Relaxed structures: In3Ga2PAs4

One point defect at a time was put into In3Ga2PAs4: Ga vacancy (site 1 of 2); As vacancy (site 2 of 4); In vacancy (next to 3 As and 1 P). The perfect cell has 30 atoms. Its lattice was held, and the atoms relaxed.

In3Ga2PAs4 (Cm), relaxed in PBE (VASP):
{"group": "Cm", "cell": {"a": 7.316, "b": 4.224, "c": 17.423, "beta": 98.05}, "sites": [["As", "2a", 0.1018, 0.5, 0.8056], ["As", "2a", 0.1979, 0, 0.5935], ["As", "2a", 0.3018, 0.5, 0.4052], ["As", "2a", 0.4981, 0.5, 0.994], ["Ga", "2a", 0.1499, 0, 0.4495], ["Ga", "2a", 0.45, 0.5, 0.8501], ["In", "2a", 0.0503, 0.5, 0.6507], ["In", "2a", 0.2499, 0.5, 0.2501], ["In", "2a", 0.3504, 0, 0.0512], ["P", "2a", 0.3999, 0, 0.2001]]}

A neutral Ga vacancy (site 1 of 2) in In3Ga2PAs4 (Cm), 30-atom cell, spin-polarized, relaxed in PBE (VASP):
29
Lattice="-6.3359 -3.658 0 0 -7.316 0 2.112 1.2193 17.2516" pbc="T T T"
As -4.216 -7.32 0.1
As 0 -7.307 0.1
As -2.118 -3.661 0.093
Ga -4.224 -7.316 2.621
Ga -2.113 -3.658 2.616
Ga -0.001 0 2.621
As -4.243 -4.888 3.412
As -0.002 -4.857 3.411
As -2.095 -1.231 3.411
In -4.363 -4.958 6.142
In 0.002 -4.717 6.142
In -1.972 -1.298 6.142
As -2.111 -6.095 6.978
As -4.222 -2.439 6.978
As -0.001 -2.439 7.588
Ga -4.222 -9.752 9.483
Ga -2.109 -6.096 9.483
As -4.26 -7.293 10.122
As -2.078 -3.638 10.123
As 0.002 -0.043 10.122
In -4.234 -7.309 12.819
In -2.108 -3.656 12.818
In 0.001 -0.012 12.819
P -4.226 -4.879 13.745
P -0.002 -4.879 13.731
P -2.114 -1.22 13.731
In -2.114 -8.533 16.323
In -4.22 -4.875 16.343
In 0.002 -4.88 16.323

A neutral As vacancy (site 2 of 4) in In3Ga2PAs4 (Cm), 30-atom cell, spin-polarized, relaxed in PBE (VASP):
29
Lattice="-6.3359 -3.658 0 0 -7.316 0 2.112 1.2193 17.2516" pbc="T T T"
As -4.302 -7.313 0.061
As -2.149 -3.727 0.061
As -0.023 -0.013 0.077
Ga -4.249 -7.307 2.569
Ga -2.116 -3.684 2.569
Ga 0.002 0.001 2.586
As -2.116 -1.222 3.327
As -4.219 -4.888 3.399
As -0.007 -4.867 3.399
In -2.011 -1.161 6.014
In -4.151 -4.918 6.115
In 0.001 -4.794 6.115
As -4.171 -2.408 6.965
As -2.017 -6.106 7.179
As 0.04 -2.352 7.179
Ga -3.782 -2.183 9.356
Ga -1.958 -6.157 9.733
Ga 0.025 -2.276 9.733
As -4.201 -7.26 10.33
As -2.052 -3.666 10.33
In -0.184 -0.106 12.411
In -4.322 -7.39 13.006
In -2.225 -3.706 13.006
P -0.108 -5.042 13.686
P -4.421 -4.888 13.686
P -2.153 -1.243 13.76
In -0.048 -4.965 16.286
In -4.324 -4.875 16.286
In -2.119 -1.224 16.346

A neutral In vacancy (next to 3 As and 1 P) in In3Ga2PAs4 (Cm), 30-atom cell, spin-polarized, relaxed in PBE (VASP):
29
Lattice="-6.3359 -3.658 0 0 -7.316 0 2.112 1.2193 17.2516" pbc="T T T"
Ga -4.2 -7.302 2.445
Ga -0.019 -7.303 2.452
Ga -2.11 -3.681 2.452
As -4.235 -4.87 3.29
As 0.015 -4.868 3.289
As -2.111 -1.232 3.29
In -4.231 -4.872 5.973
In 0.01 -4.872 5.972
In -2.111 -1.228 5.973
As -2.112 -6.097 6.994
As -4.223 -2.44 7.016
As -0.001 -2.437 7.016
Ga -4.228 -9.754 9.533
Ga -2.11 -6.096 9.52
Ga -0.001 -2.443 9.533
As -4.228 -7.318 10.314
As -0.004 -7.312 10.314
As -2.11 -3.663 10.314
In -4.271 -7.343 13.058
In -0.004 -7.266 13.061
In -2.071 -3.687 13.061
P -2.117 -8.538 13.856
P -4.229 -4.881 13.856
P -0.002 -4.879 13.987
In -2.11 -8.533 16.485
In -4.22 -4.877 16.485
As -1.773 -5.901 17.22
As 1.786 -5.91 17.225
As -0.001 -2.814 17.225
